Relaxed structures: DyCd

Films of DyCd with (110) faces were cut to different thicknesses. Each has the bulk's composition, and bare surfaces. The in-plane lattice was held at the bulk's, and all atoms relaxed.

DyCd (Pm-3m), spin-polarized, relaxed in PBEsol:
{"group": "Pm-3m", "cell": {"a": 3.719}, "sites": [["Cd", "1b", 0.5, 0.5, 0.5], ["Dy", "1a", 0, 0, 0]]}

DyCd (Pm-3m), spin-polarized, relaxed in r2SCAN:
{"group": "Pm-3m", "cell": {"a": 3.767}, "sites": [["Cd", "1b", 0.5, 0.5, 0.5], ["Dy", "1a", 0, 0, 0]]}

The (110) surface of DyCd (Pm-3m), 5.3 Å film, spin-polarized, relaxed in PBEsol:
4
Lattice="3.719 0 0 0 5.2595 0 0 0 15.6297" pbc="T T F"
Dy 0 2.63 6.518
Cd 1.859 0 6.611
Cd 1.859 2.63 9.019
Dy 0 0 9.112

The (110) surface of DyCd (Pm-3m), 7.9 Å film, spin-polarized, relaxed in PBEsol:
6
Lattice="3.719 0 0 0 5.2595 0 0 0 18.2593" pbc="T T F"
Dy 0 2.63 6.49
Cd 1.859 0 6.575
Dy 0 0 9.13
Cd 1.859 2.63 9.13
Cd 1.859 0 11.685
Dy 0 2.63 11.769

The (110) surface of DyCd (Pm-3m), 10.5 Å film, spin-polarized, relaxed in PBEsol:
8
Lattice="3.719 0 0 0 5.2595 0 0 0 20.889" pbc="T T F"
Dy 0 2.63 6.475
Cd 1.859 0 6.614
Cd 1.859 2.63 9.05
Dy 0 0 9.157
Dy 0 2.63 11.732
Cd 1.859 0 11.839
Cd 1.859 2.63 14.275
Dy 0 0 14.414

The (110) surface of DyCd (Pm-3m), 13.1 Å film, spin-polarized, relaxed in PBEsol:
10
Lattice="3.719 0 0 0 5.2595 0 0 0 23.5186" pbc="T T F"
Dy 0 2.63 6.475
Cd 1.859 0 6.592
Dy 0 0 9.146
Cd 1.859 2.63 9.085
Cd 1.859 0 11.759
Dy 0 2.63 11.759
Dy 0 0 14.373
Cd 1.859 2.63 14.433
Cd 1.859 0 16.927
Dy 0 2.63 17.043
